Relaxed structures: TiVCN

Superlattices of TiVCN and HfVCN were built with (001) interfaces. Each has n planes of Ti and then n of Hf, and n was varied. Indices refer to the conventional cell of the ordered crystal (P4/mmm). Each stands free: its atoms and lattice relaxed, so the two kinds of layer share one in-plane lattice. The two pure crystals are given unstrained, in the same structure.

HfTiV2C2N2 (P4/mmm), 2 + 2 superlattice, unstable to distortion according to a learned potential, relaxed in PBEsol (Quantum ESPRESSO):
{"group": "P4/mmm", "cell": {"a": 3.049, "c": 16.847}, "sites": [["C", "2h", 0.5, 0.5, 0.1277], ["C", "2h", 0.5, 0.5, 0.378], ["Hf", "2g", 0, 0, 0.1284], ["N", "1a", 0, 0, 0], ["N", "1b", 0, 0, 0.5], ["N", "2g", 0, 0, 0.2573], ["Ti", "2g", 0, 0, 0.3784], ["V", "1c", 0.5, 0.5, 0], ["V", "1d", 0.5, 0.5, 0.5], ["V", "2h", 0.5, 0.5, 0.2573]]}

HfVCN (P4/mmm), unstable to distortion according to a learned potential, relaxed in PBEsol (Quantum ESPRESSO) (doubtful):
{"group": "P4/mmm", "cell": {"a": 3.123, "c": 4.283}, "sites": [["C", "1c", 0.5, 0.5, 0], ["Hf", "1a", 0, 0, 0], ["N", "1b", 0, 0, 0.5], ["V", "1d", 0.5, 0.5, 0.5]]}
